SnGeS3Se (C2/m)

This crystal was built from Sn2S3Se (R-3m; itself made from SnS2 by substitution) by replacing 50% of the Sn by Ge in an ordered pattern.

LDA: plane-wave DFT (our DFT code), gave the structure
HSE06: hybrid DFT (our DFT code), at the LDA geometry
PET-OMAD-S: machine-learned potential, relaxed for itself

Computing times, on virtual CPUs of a shared Intel Xeon (Granite Rapids) server
Method | k-points | Work | Runs | Total CPU time
LDA (our DFT code) | 5×5×5 | 5 cells of 12 atoms, relaxed, with elastic constants | 152 | 4.9 h
r2SCAN (our DFT code) | 5×5×5 | 3 cells of 12 atoms, relaxed, with elastic constants | 66 | 4.7 h
HSE06 (our DFT code) | 3×3×3 | 3 cells of 12 atoms, fixed geometry | 3 | 21 min
PET-OMAD-S | n/a | 5 cells of 12 atoms, relaxed, some with phonons and elastic constants | 143 | 4 min
This crystal was computed as one of a series. A total includes any relaxation, mostly from another method's geometry, and further runs for band edges, spin states, other properties or references, whose cells and meshes can differ.

The formation energy's elemental references include the S8 molecule.

Band gap (eV): LDA gives 0.04, HSE06 gives 0.81
Formation energy (eV/atom): LDA gives −0.362, PET-OMAD-S gives −0.320
Volume per atom (Å³): LDA gives 21.32, PET-OMAD-S gives 21.60
Bulk modulus (GPa): LDA gives 49, PET-OMAD-S gives 44
Shear modulus (GPa): LDA gives 29, PET-OMAD-S gives 29

The LDA gap is so narrow that the bands may be crossed or inverted. Local-orbital PBE in the program SIESTA disagrees on the volume per atom, giving 23.52 Å³.

At 0 K, PET-OMAD-S finds no imaginary vibration at the zone centre. Its LDA energy of mixing from Sn2S3Se and Ge2S3Se in the R-3m structure is +11 meV/atom.

The crystal is monoclinic (C2/m). Its primitive cell in extended XYZ format, in Å:
12
Lattice="3.6886 2.1296 5.8817 -3.4999 2.0101 5.8066 -0.0091 -4.0361 5.8066" pbc="T T T"
S 1.946 -0.843 10.154
S 0.242 2.107 10.154
S -1.766 -1.019 10.041
S -1.766 0.947 7.341
S -0.063 -2.003 7.341
S 1.945 1.123 7.454
Se 0.21 0.121 13.016
Se -0.03 -0.017 4.479
Ge -1.75 1.005 2.903
Ge -0.005 -2.018 2.903
Sn 1.844 1.065 2.941
Sn 0 0 0